Monoclinic RuNiSi4 from first principles

The starting structure is that of NiSi2 (Fm-3m), with 1/2 of the Ni replaced by Ru in one ordered arrangement.

The geometry is from PBE (VASP, 450 eV cutoff) under symmetry constraints. Values from the machine-learned potential PET-OMat-S follow a separate relaxation.

Computing times, on virtual CPUs of a shared server
Method | k-points | One run
PBE (VASP) | 9×9×5 | 7.2 min on 2 CPUs
PET-OMat-S | n/a | under 1 s on 1 CPU
One run is the wall time to compute the 12-atom cell from scratch, at fixed geometry with those k-points, plus any analysis of its bands, orbitals and charges, which differs between methods.

The density of states is a broadened average over interpolated bands, and can be 20% or more from the value at the Fermi level itself. The properties listed below are for a state with no moment on Ni.

Formation energy (eV/atom): PBE gives −0.379, PET-OMat-S gives −0.384
Volume per atom (Å³): PBE gives 14.03, PET-OMat-S gives 13.99
Bulk modulus (GPa): PET-OMat-S gives 158
Density of states within 0.4 eV of E_F (states/eV per atom): PBE gives 0.27

It has no band gap in PBE.

At 0 K, PET-OMat-S finds no imaginary vibration in a supercell of 48 atoms.

{"space_group": "C2/m (No. 12)", "abc_angstrom": [12.556, 3.841, 7.011], "angles": [90, 95.41, 90], "sites": [["Si", "4i", 0.0794, 0, 0.7344], ["Si", "4i", 0.5554, 0, 0.1902], ["Si", "4i", 0.1832, 0, 0.0845], ["Si", "4i", 0.3061, 0, 0.4167], ["Ni", "4i", 0.3668, 0, 0.0961], ["Ru", "4i", 0.1061, 0, 0.3994]]}